TaNbCo3Cu3 (P3m1)

TaNbCo3Cu3 was modelled from TaNbCo6 (P-6m2; itself made from NbCo3 by substitution) by making a 2 + 2 superlattice of Co and Cu (0001) planes.

How was it computed?
Structure relaxed by r2SCAN in our DFT code. Relaxed separately: PBEsol (our DFT code) and the machine-learned potential SevenNet-0.

Computing times, on virtual CPUs of a shared Intel Xeon (Granite Rapids) server
Method | k-points | One run
r2SCAN (our DFT code) | 7×7×4 | 5.1 min on 2 CPUs
r2SCAN (VASP) | 7×7×4 | not given
PBEsol (our DFT code) | 7×7×4 | 2.4 min on 2 CPUs
r2SCAN+rVV10 (our DFT code) | 7×7×4 | 2.4 min on 2 CPUs
SevenNet-0 | n/a | under 1 s on 1 CPU
One run is the wall time to compute the 16-atom cell from scratch, at fixed geometry with those k-points, plus any analysis of its bands, orbitals and charges, which differs between methods.

The properties listed below are for a state with no moment on Co. The density of states is a broadened average over interpolated bands, and can be 20% or more from the value at the Fermi level itself.

Where are the atoms?
The crystal is trigonal (P3m1). Its primitive cell in POSCAR format:
TaNbCo3Cu3
1.0
5.2197 0 0
-2.6099 4.5204 0
0 0 8.4314
Cu Co Nb Ta
6 6 2 2
Direct
0.672 0.836 0.2528
0.164 0.328 0.2528
0.8365 0.1635 0.4974
0.327 0.1635 0.4974
0.8365 0.673 0.4974
0.164 0.836 0.2528
0.6833 0.8416 0.75
0.1584 0.3167 0.75
0.8417 0.1583 0.0003
0.3167 0.1583 0.0003
0.8417 0.6833 0.0003
0.1584 0.8416 0.75
0.6667 0.3333 0.2154
0.6667 0.3333 0.764
0.3333 0.6667 0.9856
0.3333 0.6667 0.5333

What does the calculation predict?
Formation energy (eV/atom): r2SCAN gives 0.004, PBEsol gives −0.107, SevenNet-0 gives −0.062
Volume per atom (Å³): r2SCAN gives 12.43, PBEsol gives 12.28, SevenNet-0 gives 12.64
Bulk modulus (GPa): SevenNet-0 gives 170
Density of states within 0.4 eV of E_F (states/eV per atom): r2SCAN gives 0.56, PBEsol gives 0.62

It has no band gap in r2SCAN.

What is known of its stability?
At 0 K, SevenNet-0 finds no imaginary vibration in a supercell of 64 atoms.